Relaxed structures: Cd3ZnS4

The amount of P in strained Cd3ZnS4 was varied, by putting it in place of one S atom (site 1 of 4) in cells of 32 and 8 atoms. In each cell the atoms and the lattice normal to the strained plane relaxed.

P substituting for S (site 1 of 4) in Cd3ZnS4 (P3m1), under -2.4% of biaxial strain in the (0001) plane (on the ordered crystal's own axes), 6.25% P, spin-polarized, relaxed in LDA (VASP):
{"group": "P3m1", "cell": {"a": 7.749, "c": 13.537}, "sites": [["Cd", "1a", 0, 0, 0.7551], ["Cd", "1b", "1/3", "2/3", 0.0181], ["Cd", "1b", "1/3", "2/3", 0.4916], ["Cd", "3d", 0.0042, 0.5021, 0.7561], ["Cd", "3d", 0.3254, 0.1627, 0.499], ["Cd", "3d", 0.3343, 0.1672, 0.0133], ["P", "1a", 0, 0, 0.4178], ["S", "1a", 0, 0, 0.9377], ["S", "1b", "1/3", "2/3", 0.2011], ["S", "1b", "1/3", "2/3", 0.6754], ["S", "3d", 0.0028, 0.5014, 0.9381], ["S", "3d", 0.3347, 0.1673, 0.1963], ["S", "3d", 0.3357, 0.1678, 0.6811], ["S", "3d", 0.5025, 0.0051, 0.4212], ["Zn", "1a", 0, 0, 0.2502], ["Zn", "3d", 0.5013, 0.0025, 0.2512]]}

P substituting for S (site 1 of 4) in Cd3ZnS4 (P3m1), under -2.4% of biaxial strain in the (0001) plane (on the ordered crystal's own axes), 25% P, relaxed in LDA (VASP):
8
Lattice="3.8745 0 0 -1.9372 3.3554 0 0 0 13.6654" pbc="T T T"
Cd 1.937 1.118 0.186
S 1.937 1.118 2.659
Zn 0 0 3.412
P 0 0 5.724
Cd 1.937 1.118 6.842
S 1.937 1.118 9.313
Cd 0 0 10.351
S 0 0 12.814
